Relaxed structures: MnSbS3

Biaxial strain was applied to MnSbS3 in the (0001) plane. Positive strain is tensile. Indices refer to the conventional cell of the ordered crystal (R-3). The atoms and the rest of the lattice relaxed, so that the only stress is the imposed one.

MnSbS3 (R-3), -0.8% biaxial strain in the (0001) plane, spin-polarized, relaxed in rVV10:
{"group": "R-3", "cell": {"a": 6.388, "c": 17.805}, "sites": [["Mn", "6c", 0, 0, 0.1655], ["S", "18f", 0.0028, 0.5865, 0.4233], ["Sb", "6c", 0, 0, 0.4153]]}

MnSbS3 (R-3), -1.6% biaxial strain in the (0001) plane, spin-polarized, relaxed in rVV10:
{"group": "R-3", "cell": {"a": 6.336, "c": 17.93}, "sites": [["Mn", "6c", 0, 0, 0.1656], ["S", "18f", 0.0026, 0.4184, 0.4232], ["Sb", "6c", 0, 0, 0.4158]]}

MnSbS3 (R-3), -2.4% biaxial strain in the (0001) plane, spin-polarized, relaxed in rVV10:
{"group": "R-3", "cell": {"a": 6.285, "c": 18.053}, "sites": [["Mn", "6c", 0, 0, 0.1657], ["S", "18f", 0.0024, 0.5818, 0.423], ["Sb", "6c", 0, 0, 0.4162]]}

MnSbS3 (R-3), -2.4% biaxial strain in the (0001) plane, other dimensions held, spin-polarized, relaxed in rVV10:
{"group": "R-3", "cell": {"a": 6.285, "c": 17.679}, "sites": [["Mn", "6c", 0, 0, 0.1655], ["S", "18f", 0.0029, 0.5825, 0.4218], ["Sb", "6c", 0, 0, 0.4146]]}
